Relaxed structures: Sc2GaAlO6

In Sc2GaAlO6, every Ga atom was replaced by Y, In or Bi. Each began in the structure of Sc2GaAlO6, and the atoms and the lattice relaxed within its symmetry.

Sc2InAlO6 (Cm), unstable to distortion according to a learned potential, relaxed in PBEsol (VASP):
{"group": "Cm", "cell": {"a": 11.522, "b": 3.104, "c": 6.692, "beta": 106.15}, "sites": [["Al", "2a", 0.1546, 0.5, 0.3431], ["In", "2a", 0.3718, 0.5, 0.1795], ["O", "2a", 0.0246, 0.5, 0.7859], ["O", "2a", 0.1538, 0, 0.5158], ["O", "2a", 0.2026, 0, 0.1524], ["O", "2a", 0.287, 0.5, 0.8498], ["O", "2a", 0.3301, 0.5, 0.4665], ["O", "2a", 0.4939, 0, 0.2097], ["Sc", "2a", 0.134, 0, 0.8273], ["Sc", "2a", 0.3475, 0, 0.6701]]}

Sc2InAlO6 (Cm), held on the lattice of Sc2GaAlO6, relaxed in PBEsol (VASP):
{"group": "Cm", "cell": {"a": 11.764, "b": 3.054, "c": 6.362, "beta": 106.86}, "sites": [["Al", "2a", 0.3428, 0, 0.6687], ["In", "2a", 0.1198, 0, 0.8084], ["O", "2a", 0.0036, 0.5, 0.8024], ["O", "2a", 0.1702, 0, 0.5288], ["O", "2a", 0.2158, 0, 0.1416], ["O", "2a", 0.3016, 0.5, 0.8455], ["O", "2a", 0.3443, 0.5, 0.4847], ["O", "2a", 0.4789, 0, 0.2276], ["Sc", "2a", 0.1526, 0.5, 0.3135], ["Sc", "2a", 0.3704, 0.5, 0.1788]]}
